Crystal record: Ge2TeSe2S4 (C2/m)

This crystal was built from Sn2TeSe6 (C2/m) by replacing Sn by Ge, then replacing 66.7% of the Se by S in an ordered pattern.

VASP relaxed the cell in r2SCAN+rVV10, with PBE PAW potentials (S, Ge_d, Se, Te), a 500 eV cutoff, Gaussian smearing of 0.1 eV. That geometry also served for the hybrid HSE06 (VASP) and vdW-DF3-opt2 (Quantum ESPRESSO). A copy was also relaxed with rev-vdW-DF2 (Quantum ESPRESSO).

Computing times, on virtual CPUs of a shared AMD EPYC server
Method | k-points | One run
r2SCAN+rVV10 (VASP) | 8×4×8 | not given
rev-vdW-DF2 (Quantum ESPRESSO) | 8×4×8 | 3.4 min on 8 CPUs
vdW-DF3-opt2 (Quantum ESPRESSO) | 8×4×8 | 3.6 min on 6 CPUs
HSE06 (VASP) | 8×4×8 | not given
One run is the wall time to compute the 9-atom cell from scratch, at fixed geometry with those k-points, plus any analysis of its bands, orbitals and charges, which differs between methods. HSE06 (VASP) takes its exact exchange from every second k-point along each axis.

Spin-orbit coupling is left out of the properties listed below, though the crystal holds Te. The formation energy's elemental references include the S8 molecule. vdW-DF3-opt2 is a nonlocal van der Waals functional of the third generation, whose exchange and kernel were fitted together to molecular dimers. vdW-DF3-opt2 typically makes a semiconductor's gap 1.2 eV too narrow. The density of states is a broadened average over interpolated bands, and can be 20% or more from the value at the Fermi level itself.

data_Ge2TeSe2S4
_symmetry_space_group_name_H-M 'C2/m'
_symmetry_Int_Tables_number 12
_cell_length_a 15.745
_cell_length_b 3.6
_cell_length_c 7.405
_cell_angle_alpha 90
_cell_angle_beta 104.33
_cell_angle_gamma 90
loop_
_atom_site_label
_atom_site_fract_x
_atom_site_fract_y
_atom_site_fract_z
S1 0.1734 0 0.1123
Se1 0.166 0 0.5805
S2 0.5096 0 0.2656
Ge1 0.3318 0 0.6639
Te1 0 0 0

Its r2SCAN+rVV10 energy of mixing from Ge2TeSe6 and Ge2TeS6 in the C2/m structure is +19 meV/atom.

Property | Method and value
Band gap (eV) | r2SCAN+rVV10 gives 0.03, HSE06 gives 0.41, rev-vdW-DF2 gives 0.00, vdW-DF3-opt2 gives 0.00
Formation energy (eV/atom) | r2SCAN+rVV10 gives −0.150, rev-vdW-DF2 gives −0.143
Volume per atom (Å³) | r2SCAN+rVV10 gives 22.59, rev-vdW-DF2 gives 22.72
Density of states within 0.4 eV of E_F (states/eV per atom) | rev-vdW-DF2 gives 0.17, vdW-DF3-opt2 gives 0.15